Relaxed structures: TiN

In TiN, one Ti atom in 16 was replaced by Sn, Hf or Pb. All runs used one cell of 32 atoms, in which the atoms and the lattice relaxed.

Sn substituting for Ti in TiN (Fm-3m), 1 in 16, relaxed in PBE (VASP):
{"group": "Im-3m", "cell": {"a": 8.566}, "sites": [["N", "8c", 0.25, 0.25, 0.25], ["N", "12d", 0, 0.25, 0.5], ["N", "12e", 0, 0, 0.2528], ["Sn", "2a", 0, 0, 0], ["Ti", "6b", 0, 0, 0.5], ["Ti", "24h", 0, 0.2572, 0.2572]]}

Pb substituting for Ti in TiN (Fm-3m), 1 in 16, relaxed in PBE (VASP):
{"group": "Im-3m", "cell": {"a": 8.632}, "sites": [["N", "8c", 0.25, 0.25, 0.25], ["N", "12d", 0, 0.25, 0.5], ["N", "12e", 0, 0, 0.266], ["Pb", "2a", 0, 0, 0], ["Ti", "6b", 0, 0, 0.5], ["Ti", "24h", 0, 0.2577, 0.2577]]}
